Relaxed structures from a DFT study of interstitial W in MoSi2 (P6222)

They can include metastable forms and reference structures, such as a clean host or a free molecule. Learned potentials proposed many of the starting structures, and made any amorphous part.

A periodic cell (Mo24Si48W, charge +2), relaxed in r2SCAN:
73
Lattice="0 -7.9397 -6.5772 0 -7.9397 6.5772 -9.1679 0 -6.5772" pbc="T T T"
Si -8.093 -8.609 -10.964
Mo -8.041 -9.918 -8.801
Si -8.05 -7.293 -8.77
Mo -5.737 -5.987 -8.761
Si -5.699 -8.661 -8.694
Si -8.047 -4.613 -8.725
Si -7.15 -13.179 -6.776
Si -6.873 -10.573 -6.608
Si -9.152 -9.238 -6.589
Si -4.571 -9.194 -6.585
Mo -6.868 -7.933 -6.581
Mo -2.28 -7.929 -6.566
Si -9.158 -6.635 -6.578
Si -4.566 -6.642 -6.577
Si -6.88 -5.282 -6.589
Mo -9.161 -3.971 -6.568
Mo -4.565 -3.993 -6.548
Si -6.912 -2.663 -6.525
W -5.281 -13.568 -5.451
Si -8.158 -11.127 -4.467
Mo -8.047 -13.886 -4.392
Si -3.513 -11.346 -4.423
Mo -5.755 -9.865 -4.405
Mo -1.153 -9.924 -4.397
Si -8.023 -8.556 -4.376
Si -3.452 -8.635 -4.434
Si -5.711 -7.263 -4.393
Si -1.133 -7.288 -4.379
Mo -8.006 -5.954 -4.403
Mo -3.431 -5.945 -4.403
Si -5.746 -4.644 -4.393
Si -1.16 -4.619 -4.387
Si -8.021 -3.32 -4.399
Si -3.403 -3.324 -4.37
Mo -5.728 -2.032 -4.367
Si -5.803 -15.462 -4.199
Si -6.216 -12.201 -3.861
Si -3.301 -7.332 -2.372
Si -8.072 -4.59 -2.286
Si -3.451 -15.285 -2.151
Mo -1.095 -13.904 -2.169
Si -3.402 -12.575 -2.181
Si -1.199 -11.263 -2.225
Mo -8.003 -9.904 -2.171
Mo -3.442 -9.945 -2.228
Si -5.719 -8.569 -2.232
Si -1.087 -8.613 -2.195
Si -8.046 -7.276 -2.175
Mo -5.755 -5.961 -2.197
Mo -1.139 -5.947 -2.189
Si -3.385 -4.617 -2.218
Si -5.814 -3.33 -2.24
Si -1.171 -3.31 -2.178
Mo -3.392 -1.96 -2.21
Si -5.683 -11.071 -1.984
Si -4.468 -7.118 -0.417
Mo -4.556 -3.772 -0.199
Si -0.028 -14.607 0.013
Si -2.291 -13.214 -0.013
Mo -0.034 -11.873 -0.03
Si -2.268 -10.617 -0.012
Mo -2.25 -7.997 -0.009
Mo -6.863 -7.943 0.046
Si -2.381 -5.288 0.021
Si -2.278 -2.671 0.013
Si -0.011 -1.298 -0.013
Si -4.556 -9.394 0.064
Mo -1.137 -9.925 2.185
Si -3.41 -8.616 2.218
Si -1.061 -7.312 2.208
Si -1.161 -4.631 2.172
Mo -3.258 -6.054 2.351
Si -1.117 -8.594 4.389

A periodic cell (Mo24Si48W), relaxed in r2SCAN:
73
Lattice="0 -7.9397 -6.5772 0 -7.9397 6.5772 -9.1679 0 -6.5772" pbc="T T T"
Si -8.094 -8.583 -10.978
Mo -8.027 -9.919 -8.798
Si -8.06 -7.3 -8.751
Mo -5.722 -5.97 -8.769
Si -5.692 -8.654 -8.694
Si -8.053 -4.586 -8.737
Si -7.217 -13.262 -6.787
Si -6.87 -10.599 -6.58
Si -9.146 -9.245 -6.588
Si -4.562 -9.196 -6.589
Mo -6.858 -7.928 -6.58
Mo -2.28 -7.927 -6.571
Si -9.152 -6.643 -6.573
Si -4.56 -6.643 -6.587
Si -6.879 -5.272 -6.596
Mo -9.152 -3.968 -6.56
Si -9.163 -1.293 -6.604
Mo -4.569 -3.988 -6.548
Si -6.911 -2.652 -6.538
W -5.404 -13.637 -5.456
Si -3.475 -11.318 -4.412
Si -8.165 -11.166 -4.443
Mo -1.14 -9.918 -4.395
Mo -5.737 -9.831 -4.395
Si -8.018 -8.57 -4.377
Si -3.449 -8.617 -4.433
Si -5.703 -7.259 -4.383
Si -1.13 -7.268 -4.364
Mo -8.001 -5.955 -4.398
Mo -3.431 -5.943 -4.408
Si -5.744 -4.643 -4.386
Si -1.17 -4.625 -4.375
Si -8.007 -3.312 -4.401
Si -3.4 -3.328 -4.366
Mo -5.73 -2.044 -4.361
Mo -8.08 -13.833 -4.259
Si -5.888 -15.484 -4.197
Si -6.159 -12.165 -3.902
Si -3.31 -7.328 -2.359
Si -8.059 -4.581 -2.287
Si -3.442 -15.26 -2.193
Mo -1.109 -13.901 -2.176
Si -3.42 -12.593 -2.208
Si -1.196 -11.265 -2.219
Mo -8.052 -9.933 -2.189
Mo -3.432 -9.948 -2.235
Si -5.693 -8.578 -2.215
Si -1.085 -8.618 -2.198
Si -8.067 -7.287 -2.192
Mo -5.733 -5.955 -2.185
Mo -1.181 -5.959 -2.155
Si -3.406 -4.626 -2.189
Si -5.787 -3.328 -2.204
Si -1.168 -3.308 -2.183
Mo -3.391 -1.958 -2.214
Si -5.698 -11.086 -1.991
Si -4.405 -7.089 -0.369
Mo -6.823 -7.99 -0.088
Mo -4.536 -3.777 -0.131
Si -0.028 -14.624 0.032
Si -2.292 -13.206 -0.019
Mo -0.046 -11.88 -0.04
Si -2.276 -10.612 -0.012
Si -4.562 -9.378 0.047
Mo -2.211 -8.015 -0.003
Si -2.338 -5.271 0.012
Si -2.267 -2.657 0.007
Mo -1.147 -9.924 2.175
Si -3.423 -8.608 2.194
Si -1.066 -7.309 2.207
Si -1.151 -4.621 2.175
Mo -3.254 -6.032 2.267
Si -1.132 -8.599 4.386

A periodic cell (Mo24Si48W, charge +1, atomic moments summing to 0.8 μB), relaxed in r2SCAN:
73
Lattice="0 -7.9397 -6.5772 0 -7.9397 6.5772 -9.1679 0 -6.5772" pbc="T T T"
Si -8.092 -8.594 -10.969
Mo -8.034 -9.916 -8.801
Si -8.053 -7.296 -8.763
Mo -5.734 -5.986 -8.764
Si -5.7 -8.661 -8.695
Si -8.056 -4.608 -8.735
Si -7.162 -13.193 -6.776
Si -6.869 -10.576 -6.601
Si -9.151 -9.24 -6.589
Si -4.567 -9.194 -6.589
Mo -6.865 -7.931 -6.58
Mo -2.282 -7.93 -6.568
Si -9.157 -6.64 -6.575
Si -4.565 -6.642 -6.58
Si -6.881 -5.275 -6.595
Mo -9.158 -3.969 -6.566
Mo -4.567 -3.991 -6.55
Si -6.915 -2.656 -6.533
W -5.318 -13.588 -5.445
Si -8.157 -11.138 -4.467
Si -3.505 -11.339 -4.418
Mo -5.745 -9.85 -4.401
Mo -1.148 -9.923 -4.395
Si -8.022 -8.56 -4.376
Si -3.451 -8.63 -4.434
Si -5.705 -7.265 -4.387
Si -1.131 -7.28 -4.376
Mo -8.004 -5.954 -4.402
Mo -3.43 -5.946 -4.405
Si -5.746 -4.646 -4.393
Si -1.16 -4.622 -4.38
Si -8.015 -3.318 -4.4
Si -3.403 -3.326 -4.371
Mo -5.73 -2.041 -4.369
Mo -8.062 -13.869 -4.339
Si -5.821 -15.473 -4.2
Si -6.204 -12.187 -3.868
Si -3.304 -7.333 -2.368
Si -8.068 -4.59 -2.287
Si -3.449 -15.277 -2.164
Mo -1.096 -13.903 -2.168
Si -3.406 -12.58 -2.187
Si -1.199 -11.263 -2.223
Mo -8.026 -9.917 -2.181
Mo -3.438 -9.945 -2.23
Si -5.716 -8.572 -2.218
Si -1.087 -8.615 -2.198
Si -8.055 -7.281 -2.18
Mo -5.75 -5.96 -2.195
Mo -1.155 -5.953 -2.175
Si -3.391 -4.62 -2.209
Si -5.807 -3.331 -2.231
Si -1.171 -3.308 -2.179
Mo -3.392 -1.961 -2.212
Si -5.687 -11.072 -1.987
Si -4.447 -7.105 -0.401
Mo -4.552 -3.773 -0.183
Si -0.02 -14.614 0.018
Si -2.29 -13.212 -0.013
Mo -0.039 -11.874 -0.034
Si -2.271 -10.616 -0.013
Mo -6.85 -7.962 -0.007
Mo -2.231 -8.002 -0.004
Si -2.371 -5.288 0.019
Si -2.275 -2.671 0.013
Si -0.004 -1.297 -0.018
Si -4.556 -9.383 0.059
Mo -1.142 -9.927 2.181
Si -3.412 -8.612 2.209
Si -1.062 -7.312 2.212
Si -1.158 -4.625 2.172
Mo -3.254 -6.045 2.329
Si -1.123 -8.597 4.39

A periodic cell (Mo24Si48W, charge +2), relaxed in r2SCAN:
73
Lattice="0 -7.9397 -6.5772 0 -7.9397 6.5772 -9.1679 0 -6.5772" pbc="T T T"
Si -8.052 -8.603 -10.978
Mo -8.051 -9.928 -8.807
Si -5.878 -8.672 -8.837
Si -8.068 -7.312 -8.83
Mo -5.798 -5.958 -8.784
Si -8.011 -4.621 -8.797
Si -3.962 -7.495 -8.323
Si -9.063 -6.509 -6.778
Si -6.898 -13.202 -6.591
Mo -4.622 -11.847 -6.629
Si -6.88 -10.606 -6.591
Si -4.63 -9.281 -6.569
Mo -6.892 -7.952 -6.581
Mo -2.284 -7.971 -6.573
Si -6.891 -5.245 -6.588
Mo -4.585 -3.991 -6.582
Si -6.876 -2.711 -6.589
Si -9.129 -14.624 -6.535
Mo -9.153 -11.844 -6.545
Si -9.132 -1.347 -6.506
Si -4.689 -6.523 -6.415
Si -5.766 -15.219 -4.427
Mo -8.047 -13.895 -4.402
Si -5.809 -12.535 -4.421
Si -8.022 -11.255 -4.393
Si -3.429 -11.278 -4.389
Mo -5.733 -9.929 -4.384
Mo -1.158 -9.939 -4.397
Si -3.455 -8.613 -4.406
Si -5.712 -7.305 -4.358
Si -1.147 -7.312 -4.391
Mo -7.983 -5.957 -4.39
Mo -3.437 -5.958 -4.38
Si -5.761 -4.614 -4.381
Si -1.162 -4.622 -4.408
Si -3.419 -3.368 -4.39
Si -8.053 -3.347 -4.391
Mo -5.782 -2.02 -4.424
Si -7.881 -8.656 -4.321
Si -3.406 -12.683 -2.236
Si -5.738 -11.285 -2.215
Si -1.193 -11.27 -2.218
Mo -7.997 -9.967 -2.172
Mo -3.461 -9.94 -2.216
Si -5.724 -8.605 -2.205
Si -1.156 -8.611 -2.204
Si -8.026 -7.281 -2.169
Si -3.475 -7.315 -2.219
Mo -5.74 -5.961 -2.209
Mo -1.172 -5.96 -2.236
Si -7.962 -4.595 -2.18
Si -3.446 -4.629 -2.188
Si -1.202 -3.374 -2.208
Si -5.764 -3.313 -2.212
Mo -3.453 -1.991 -2.236
Mo -0.987 -13.771 -2.004
Si -4.659 -9.29 -0.097
Si -0.003 -9.286 -0.051
Si -4.631 -6.691 -0.077
Si -2.302 -13.193 0.013
Si -2.297 -10.614 -0.026
Mo -6.885 -7.969 -0.006
Mo -2.324 -7.977 -0.03
Si -2.324 -5.255 -0.039
Mo -0.024 -3.992 -0.009
Si -2.305 -2.677 -0.007
Si -0.629 -7.514 1.687
Si -3.627 -8.794 1.992
Mo -3.628 -5.857 1.975
Mo -1.166 -9.933 2.213
Si -1.211 -4.751 2.214
W -2.287 -7.373 3.27
Si -0.979 -8.805 4.56

A periodic cell (Mo24Si48W, charge +1, atomic moments summing to 0.9 μB), relaxed in r2SCAN:
73
Lattice="0 -7.9397 -6.5772 0 -7.9397 6.5772 -9.1679 0 -6.5772" pbc="T T T"
Si -8.016 -8.626 -10.938
Mo -8.056 -9.97 -8.784
Si -5.697 -8.619 -8.776
Si -8.07 -7.33 -8.772
Mo -5.742 -5.961 -8.78
Si -8.004 -4.619 -8.757
Si -6.879 -10.655 -6.616
Si -4.591 -9.257 -6.618
Mo -6.87 -7.975 -6.626
Mo -2.327 -7.882 -6.598
Si -9.163 -6.677 -6.598
Si -4.603 -6.669 -6.603
Si -6.877 -5.258 -6.612
Mo -4.595 -3.973 -6.577
Mo -9.162 -3.926 -6.585
Si -6.866 -13.216 -6.534
Si -6.851 -2.677 -6.535
Si -9.132 -1.272 -6.5
Si -8.042 -8.749 -4.57
Si -3.433 -11.243 -4.455
Si -5.677 -7.313 -4.453
Mo -7.998 -5.932 -4.521
Si -5.742 -12.581 -4.387
Si -7.981 -11.279 -4.362
Mo -5.73 -9.948 -4.426
Mo -1.168 -9.93 -4.407
Si -3.485 -8.617 -4.417
Mo -3.396 -5.968 -4.38
Si -5.726 -4.637 -4.386
Si -7.979 -3.355 -4.377
Si -3.438 -3.33 -4.371
Si -5.677 -15.248 -4.344
Mo -8.056 -13.898 -4.337
Mo -5.671 -2.062 -4.308
Si -1.185 -4.478 -4.188
Si -1.233 -7.488 -4.08
Si -7.627 -7.492 -2.738
Mo -1.288 -13.801 -2.345
Si -3.527 -12.518 -2.35
Si -3.476 -15.208 -2.243
Si -5.785 -11.268 -2.2
Si -1.193 -11.284 -2.243
Mo -7.982 -9.911 -2.199
Mo -3.44 -9.947 -2.213
Si -3.456 -7.298 -2.184
Mo -5.726 -6.001 -2.235
Si -8.07 -4.76 -2.214
Si -3.411 -4.617 -2.189
Si -5.792 -3.378 -2.192
Mo -3.407 -1.977 -2.188
Si -5.614 -8.678 -2.111
Si -1.147 -8.716 -2.085
Mo -1.157 -5.958 -2.136
Si -1.155 -3.227 -2.116
W -8.611 -6.904 -0.797
Si -2.553 -13.12 -0.281
Mo -0.024 -11.93 0.042
Si -2.273 -10.612 0.015
Si -0.02 -9.295 -0.035
Mo -2.274 -7.977 0.018
Si -4.569 -6.707 -0.001
Si -2.312 -5.256 -0.019
Mo -4.605 -3.985 -0.026
Si -2.284 -2.637 -0.015
Si -4.522 -9.308 0.057
Mo -6.687 -8.116 0.165
Si -0.872 -14.076 0.805
Mo -3.478 -5.947 2.125
Si -1.195 -4.599 2.121
Mo -1.131 -9.91 2.205
Si -3.436 -8.599 2.205
Si -1.127 -7.275 2.17
Si -1.067 -8.49 4.396

A periodic cell (Mo24Si48W, charge +1, atomic moments summing to 0.8 μB), relaxed in r2SCAN:
73
Lattice="0 -7.9397 -6.5772 0 -7.9397 6.5772 -9.1679 0 -6.5772" pbc="T T T"
Si -8.095 -8.557 -10.999
Mo -8.099 -9.908 -8.785
Si -5.697 -8.687 -8.807
Si -8.027 -7.306 -8.792
Mo -5.749 -5.959 -8.794
Si -8.01 -4.624 -8.781
Si -6.945 -5.305 -6.673
Si -6.92 -13.241 -6.576
Si -4.592 -9.225 -6.568
Mo -6.873 -7.951 -6.578
Mo -2.27 -7.88 -6.561
Si -9.162 -6.67 -6.589
Si -4.585 -6.645 -6.607
Mo -4.621 -3.999 -6.607
Si -6.913 -2.706 -6.644
Si -6.981 -10.488 -6.416
Si -2.918 -3.521 -4.892
Si -5.909 -4.828 -4.584
Mo -5.904 -1.881 -4.581
Si -5.714 -15.238 -4.388
Mo -8.02 -13.888 -4.386
Si -5.748 -12.568 -4.408
Si -8.005 -11.266 -4.356
Si -3.436 -11.272 -4.392
Mo -5.736 -9.922 -4.382
Mo -1.166 -9.919 -4.405
Si -8.049 -8.572 -4.376
Si -3.45 -8.581 -4.415
Si -5.702 -7.331 -4.386
Si -1.146 -7.278 -4.399
Mo -8.073 -5.981 -4.429
Mo -3.443 -5.969 -4.404
Si -8.05 -3.304 -4.424
Si -1.01 -4.676 -4.324
W -4.566 -3.441 -3.296
Si -1.187 -11.27 -2.255
Si -8.164 -4.696 -2.259
Si -3.481 -15.23 -2.219
Mo -1.171 -13.89 -2.229
Si -3.437 -12.569 -2.199
Si -5.761 -11.274 -2.216
Mo -8.025 -9.921 -2.202
Mo -3.453 -9.922 -2.233
Si -5.731 -8.585 -2.184
Si -1.133 -8.579 -2.221
Si -8.043 -7.275 -2.209
Si -3.493 -7.339 -2.216
Mo -5.749 -5.96 -2.2
Mo -1.11 -5.991 -2.166
Si -1.151 -3.301 -2.179
Si -3.268 -4.858 -2.012
Mo -3.283 -1.856 -2.018
Si -6.258 -3.495 -1.761
Si -2.177 -10.47 -0.203
Si 0 -14.574 -0.015
Si -2.287 -13.248 -0.041
Mo -0.013 -11.918 -0.004
Si -4.611 -9.229 -0.033
Si -0.011 -9.203 -0.009
Mo -6.908 -7.881 -0.038
Mo -2.311 -7.95 -0.008
Si -4.588 -6.647 -0.006
Mo -4.569 -3.99 0.002
Mo -0.004 -3.985 -0.007
Si -2.251 -2.702 0.03
Si -0.015 -1.288 -0.016
Si -2.249 -5.304 0.074
Mo -1.101 -9.911 2.182
Si -3.494 -8.703 2.212
Si -1.17 -7.31 2.186
Mo -3.444 -5.957 2.178
Si -1.173 -4.622 2.177
Si -1.08 -8.558 4.394

A periodic cell (Mo24Si48W, charge +1, atomic moments summing to 2.5 μB), relaxed in r2SCAN:
73
Lattice="0 -7.9397 -6.5772 0 -7.9397 6.5772 -9.1679 0 -6.5772" pbc="T T T"
Si -8.017 -8.615 -10.95
Mo -8.052 -9.975 -8.793
Si -5.694 -8.615 -8.777
Si -8.06 -7.332 -8.77
Mo -5.737 -5.962 -8.787
Si -8 -4.619 -8.761
Si -6.883 -10.656 -6.62
Si -4.592 -9.257 -6.615
Mo -6.871 -7.981 -6.623
Mo -2.339 -7.905 -6.569
Si -9.155 -6.681 -6.6
Si -4.604 -6.671 -6.597
Si -6.869 -5.263 -6.617
Mo -4.591 -3.977 -6.576
Mo -9.157 -3.925 -6.587
Si -6.873 -13.213 -6.536
Si -6.842 -2.675 -6.548
Si -9.13 -1.299 -6.516
Si -8.044 -8.737 -4.559
Si -3.436 -11.241 -4.457
Mo -7.972 -5.937 -4.527
Si -5.677 -15.255 -4.357
Si -5.749 -12.579 -4.389
Si -7.979 -11.281 -4.375
Mo -5.728 -9.952 -4.427
Mo -1.161 -9.931 -4.407
Si -3.491 -8.617 -4.405
Si -5.682 -7.315 -4.438
Mo -3.406 -5.961 -4.365
Si -5.727 -4.635 -4.388
Si -7.97 -3.355 -4.388
Si -3.438 -3.329 -4.371
Mo -8.06 -13.917 -4.334
Mo -5.675 -2.05 -4.32
Si -1.184 -4.466 -4.166
Si -1.219 -7.495 -4.072
Si -7.646 -7.487 -2.71
Mo -1.28 -13.792 -2.372
Si -3.518 -12.509 -2.356
Si -3.478 -15.218 -2.229
Si -5.778 -11.271 -2.199
Si -1.196 -11.281 -2.244
Mo -7.981 -9.915 -2.208
Mo -3.439 -9.943 -2.213
Si -3.454 -7.301 -2.182
Mo -5.739 -6.014 -2.202
Si -8.076 -4.74 -2.23
Si -3.403 -4.616 -2.185
Si -5.787 -3.377 -2.195
Mo -3.412 -1.98 -2.184
Si -5.619 -8.685 -2.122
Si -1.137 -8.714 -2.082
Mo -1.148 -5.963 -2.128
Si -1.154 -3.223 -2.107
W -8.656 -6.878 -0.775
Si -2.547 -13.133 -0.305
Mo -0.037 -11.912 0.036
Si -2.278 -10.61 0.007
Si -4.517 -9.309 0.049
Si -0.018 -9.295 -0.032
Mo -2.274 -7.977 0.013
Si -4.558 -6.704 0.006
Si -2.307 -5.26 -0.017
Mo -4.604 -3.991 -0.029
Si -2.288 -2.645 -0.012
Mo -6.673 -8.102 0.122
Si -0.921 -14.049 0.845
Mo -3.472 -5.948 2.13
Si -1.177 -4.597 2.112
Mo -1.137 -9.914 2.203
Si -3.434 -8.6 2.205
Si -1.119 -7.286 2.167
Si -1.082 -8.491 4.403

A periodic cell (Mo24Si48W), relaxed in r2SCAN:
73
Lattice="0 -7.9397 -6.5772 0 -7.9397 6.5772 -9.1679 0 -6.5772" pbc="T T T"
Si -8.02 -8.608 -10.99
Si -8.92 -4.125 -9.583
Mo -5.484 -6.093 -8.954
Mo -7.987 -9.901 -8.791
Si -5.674 -8.592 -8.816
Si -8.054 -7.31 -8.848
W -7.528 -5.025 -8.025
Si -6.782 -10.548 -6.693
Si -4.482 -6.695 -6.678
Si -9.154 -14.608 -6.582
Si -6.868 -13.219 -6.594
Mo -9.16 -11.913 -6.648
Mo -4.585 -11.904 -6.572
Si -9.156 -9.21 -6.592
Si -4.586 -9.226 -6.586
Mo -2.271 -7.967 -6.56
Si -9.078 -6.544 -6.583
Mo -4.539 -4.021 -6.558
Si -6.891 -2.829 -6.61
Mo -6.868 -7.919 -6.546
Si -6.522 -5.495 -6.063
Si -7.865 -11.12 -4.694
Si -1.286 -4.705 -4.596
Si -5.665 -15.287 -4.455
Mo -8.05 -13.865 -4.457
Si -5.734 -12.604 -4.41
Mo -5.715 -9.927 -4.404
Si -3.443 -8.607 -4.363
Si -1.142 -7.332 -4.373
Mo -3.436 -5.988 -4.382
Si -8.002 -3.33 -4.377
Si -3.392 -3.326 -4.402
Mo -5.728 -2.028 -4.419
Si -3.438 -11.319 -4.346
Mo -1.17 -9.896 -4.302
Si -8.03 -8.593 -4.349
Si -5.689 -7.332 -4.332
Mo -8.035 -6.02 -4.274
Si -5.614 -4.564 -4.216
Si -3.374 -15.284 -2.27
Mo -1.142 -13.939 -2.195
Si -3.412 -12.628 -2.224
Si -5.756 -11.332 -2.248
Si -1.184 -11.279 -2.201
Mo -8.059 -9.954 -2.162
Mo -3.472 -9.984 -2.194
Si -5.718 -8.653 -2.168
Si -1.095 -8.571 -2.169
Si -8.039 -7.322 -2.151
Si -3.464 -7.333 -2.184
Mo -5.704 -5.974 -2.164
Mo -1.177 -5.948 -2.236
Si -3.422 -4.668 -2.179
Si -7.966 -4.613 -2.189
Si -5.727 -3.301 -2.173
Mo -3.448 -1.997 -2.213
Si -1.389 -3.154 -1.901
Si -2.323 -13.254 -0.094
Si -2.276 -10.637 -0.027
Si -4.595 -9.289 -0.016
Mo -6.862 -7.964 0.003
Mo -2.271 -7.998 -0.015
Si -4.549 -6.685 -0.02
Si -2.29 -5.262 0.008
Si -0.021 -1.329 0.04
Mo -0.118 -3.909 0.147
Si -2.372 -2.62 0.165
Si -3.427 -8.64 2.149
Si -1.109 -7.315 2.147
Mo -3.358 -6.017 2.1
Mo -1.098 -10.001 2.172
Si -1.191 -4.644 2.234
Si -1.101 -8.582 4.357

A periodic cell (Mo24Si48W), relaxed in r2SCAN:
73
Lattice="0 -7.9397 -6.5772 0 -7.9397 6.5772 -9.1679 0 -6.5772" pbc="T T T"
Si -8.032 -8.634 -10.967
Mo -8.661 -4.562 -9.571
Mo -8.017 -9.949 -8.821
Si -5.739 -8.599 -8.813
Si -8.137 -7.17 -8.808
Mo -5.693 -5.965 -8.802
Si -7.203 -4.217 -7.902
Si -6.852 -13.204 -6.697
Si -6.834 -10.629 -6.694
Si -4.591 -9.268 -6.638
Mo -6.89 -7.987 -6.604
Mo -2.291 -7.993 -6.63
Si -4.509 -6.715 -6.642
Mo -4.583 -4.014 -6.572
Si -6.843 -2.526 -6.452
Si -6.668 -5.592 -6.305
W -7.913 -14.088 -4.694
Si -7.972 -11.08 -4.644
Si -1.221 -4.759 -4.564
Si -5.776 -12.632 -4.456
Mo -5.708 -9.93 -4.484
Si -5.707 -15.275 -4.438
Si -3.426 -11.313 -4.435
Mo -1.175 -9.964 -4.403
Si -8.04 -8.61 -4.406
Si -3.424 -8.62 -4.42
Si -5.684 -7.356 -4.401
Si -1.105 -7.32 -4.394
Mo -8.044 -6.014 -4.379
Mo -3.436 -6.008 -4.442
Si -8.036 -3.357 -4.399
Si -3.398 -3.388 -4.394
Mo -5.718 -2.023 -4.371
Si -5.704 -4.626 -4.342
Si -5.499 -11.226 -2.429
Si -3.459 -15.281 -2.249
Mo -1.166 -13.957 -2.249
Si -3.393 -12.627 -2.224
Si -1.18 -11.297 -2.23
Mo -3.431 -9.978 -2.241
Mo -7.97 -9.905 -2.205
Si -5.713 -8.657 -2.227
Si -1.125 -8.609 -2.213
Si -3.495 -7.353 -2.196
Si -8.042 -7.337 -2.223
Mo -5.732 -6.005 -2.24
Si -3.469 -4.694 -2.193
Si -8.004 -4.642 -2.24
Si -5.744 -3.345 -2.22
Mo -3.46 -2.017 -2.224
Mo -1.402 -6.078 -2.072
Si -1.341 -3.373 -2.094
Si -0.022 -14.681 -0.112
Si -2.311 -13.267 -0.083
Mo -0.018 -11.938 -0.111
Mo -6.847 -8.032 -0.086
Si -2.279 -10.655 -0.017
Si -4.575 -9.293 -0.028
Si -0.024 -9.299 -0.046
Mo -2.307 -8.079 0.044
Si -4.582 -6.72 -0.027
Si -0.028 -6.687 -0.021
Si -2.363 -5.307 0.015
Mo -4.606 -4.001 -0.029
Mo -0.058 -3.986 0.036
Si -2.318 -2.686 0.011
Si -0.023 -1.347 -0.026
Mo -1.099 -10.024 2.205
Si -3.457 -8.665 2.177
Si -1.14 -7.371 2.161
Mo -3.45 -6.008 2.151
Si -1.186 -4.672 2.178
Si -1.112 -8.65 4.354

A periodic cell (Mo24Si48W, atomic moments summing to 1.7 μB), relaxed in r2SCAN:
73
Lattice="0 -7.9397 -6.5772 0 -7.9397 6.5772 -9.1679 0 -6.5772" pbc="T T T"
Si -8.028 -8.591 -10.993
Si -8.911 -4.144 -9.6
Mo -5.487 -6.094 -8.951
Mo -7.984 -9.894 -8.8
Si -5.673 -8.597 -8.823
Si -8.039 -7.293 -8.847
W -7.496 -4.975 -8.027
Mo -9.159 -11.91 -6.655
Si -6.784 -10.548 -6.7
Si -4.482 -6.705 -6.672
Si -9.155 -14.609 -6.586
Si -6.853 -13.217 -6.604
Mo -4.586 -11.898 -6.573
Si -9.158 -9.214 -6.591
Si -4.581 -9.227 -6.588
Mo -2.27 -7.963 -6.561
Mo -6.865 -7.928 -6.552
Si -9.07 -6.535 -6.571
Mo -4.567 -4.058 -6.576
Si -6.925 -2.795 -6.601
Si -6.537 -5.53 -6.059
Si -7.851 -11.141 -4.697
Si -1.274 -4.711 -4.597
Si -5.657 -15.291 -4.466
Mo -7.991 -13.843 -4.498
Si -5.723 -12.597 -4.418
Si -3.439 -11.307 -4.355
Mo -5.713 -9.916 -4.417
Si -8.037 -8.604 -4.351
Si -3.434 -8.601 -4.361
Si -1.126 -7.304 -4.351
Mo -3.424 -5.987 -4.368
Si -8.002 -3.335 -4.366
Si -3.392 -3.336 -4.408
Mo -5.719 -2.044 -4.436
Mo -1.173 -9.887 -4.301
Si -5.689 -7.337 -4.324
Mo -8.037 -6.027 -4.265
Si -5.618 -4.57 -4.22
Si -3.369 -15.285 -2.266
Si -5.745 -11.318 -2.277
Mo -1.147 -13.94 -2.197
Si -3.403 -12.628 -2.243
Si -1.187 -11.275 -2.2
Mo -8.082 -9.957 -2.162
Mo -3.481 -9.986 -2.193
Si -5.725 -8.66 -2.17
Si -1.094 -8.56 -2.158
Si -8.046 -7.333 -2.15
Si -3.466 -7.337 -2.173
Mo -5.707 -5.976 -2.163
Si -3.429 -4.658 -2.171
Si -7.969 -4.616 -2.187
Si -5.724 -3.299 -2.179
Mo -3.447 -1.994 -2.213
Mo -1.195 -5.905 -2.139
Si -1.391 -3.187 -1.906
Si -2.328 -13.257 -0.094
Si -2.284 -10.641 -0.028
Si -4.593 -9.291 -0.019
Mo -6.865 -7.986 -0.002
Mo -2.28 -8.014 -0.007
Si -4.549 -6.692 -0.019
Si -2.303 -5.26 0.019
Si -0.032 -1.323 0.044
Mo -0.132 -3.899 0.162
Si -2.369 -2.613 0.158
Si -1.111 -7.322 2.148
Mo -3.361 -6.014 2.106
Mo -1.102 -10.003 2.165
Si -3.421 -8.648 2.154
Si -1.198 -4.643 2.237
Si -1.105 -8.592 4.359
